Be2SnSiSb3As (P1)

Be2SnSiSb3As was built from Be2SnSiAs4 (I-4) by replacing 75% of the As by Sb in an ordered pattern.

Structure relaxed by r2SCAN in the program VASP. Relaxed separately: the hybrid HSE06 (VASP) and PBEsol (VASP).

Computing times, on virtual CPUs of a shared Intel Xeon server
Method | k-points | One run
r2SCAN (VASP) | 7×7×7 | 3.9 min on 6 CPUs
PBEsol (VASP) | 7×7×7 | 3.9 min on 2 CPUs
HSE06 (VASP) | 3×3×3 | 3.1 min on 16 CPUs
One run is the wall time to compute the 8-atom cell from scratch, at fixed geometry with those k-points, plus any analysis of its bands, orbitals and charges, which differs between methods. Semilocal runs correct the energies, forces and stresses of HSE06 (VASP) for a coarse k-mesh, and a single run's time leaves them out.

Spin-orbit coupling is left out of the properties listed below, though the crystal holds Sb. The HSE06 k-mesh is coarse, which can put its gap about 0.05 eV off.

{"space_group": "P1 (No. 1)", "abc_angstrom": [5.837, 5.841, 7.142], "angles": [65.9, 66.08, 90], "sites": [["Be", "1a", 0.9912, 0.9909, 0.9875], ["Be", "1a", 0.2305, 0.7608, 0.5112], ["Si", "1a", 0.7612, 0.2337, 0.5081], ["Sb", "1a", 0.6346, 0.0797, 0.2631], ["Sb", "1a", 0.3486, 0.3625, 0.7392], ["Sb", "1a", 0.1015, 0.6563, 0.2615], ["As", "1a", 0.9144, 0.8998, 0.7362], ["Sn", "1a", 0.518, 0.5163, 0.9932]]}

Band gap (eV): r2SCAN gives 0.31, HSE06 gives 0.63, PBEsol gives 0.00
Formation energy (eV/atom): r2SCAN gives −0.037, HSE06 gives −0.054, PBEsol gives 0.031
Volume per atom (Å³): r2SCAN gives 24.89, HSE06 gives 24.56, PBEsol gives 24.45
Bulk modulus (GPa): r2SCAN gives 61, PBEsol gives 60
Harmonic-mean electron mass (m_e): r2SCAN gives 0.260, HSE06 gives 0.257

In r2SCAN the gap is indirect; the conduction edge is mainly Sn s and Sb p.

At 0 K, PBEsol finds no imaginary vibration at the zone centre. Its r2SCAN energy of mixing from Be2SnSiAs4 and Be2SnSiSb4 in the I-4 structure is +17 meV/atom.